Relaxed structures: Ni2ZnGe

One point defect at a time was put into Ni2ZnGe: Zn vacancy; Ge vacancy. The perfect cell has 32 atoms. Its lattice was held, and the atoms relaxed.

Ni2ZnGe (Fm-3m), relaxed in PBEsol (VASP):
{"group": "Fm-3m", "cell": {"a": 5.728}, "sites": [["Ge", "4b", 0, 0, 0.5], ["Ni", "8c", 0.25, 0.25, 0.25], ["Zn", "4a", 0, 0, 0]]}

A neutral Zn vacancy in Ni2ZnGe (Fm-3m), 32-atom cell, relaxed in PBEsol (VASP):
{"group": "Fm-3m", "cell": {"a": 11.455}, "sites": [["Ge", "8c", 0.25, 0.25, 0.25], ["Ge", "24e", 0, 0, 0.246], ["Ni", "32f", 0.1237, 0.1237, 0.1237], ["Ni", "32f", 0.1249, 0.1249, 0.3751], ["Zn", "4b", 0, 0, 0.5], ["Zn", "24d", 0, 0.25, 0.25]]}

A neutral Ge vacancy in Ni2ZnGe (Fm-3m), 32-atom cell, relaxed in PBEsol (VASP):
{"group": "Fm-3m", "cell": {"a": 11.455}, "sites": [["Ge", "4a", 0, 0, 0], ["Ge", "24d", 0, 0.25, 0.25], ["Ni", "32f", 0.1239, 0.1239, 0.1239], ["Ni", "32f", 0.1278, 0.1278, 0.3722], ["Zn", "8c", 0.25, 0.25, 0.25], ["Zn", "24e", 0, 0, 0.2583]]}
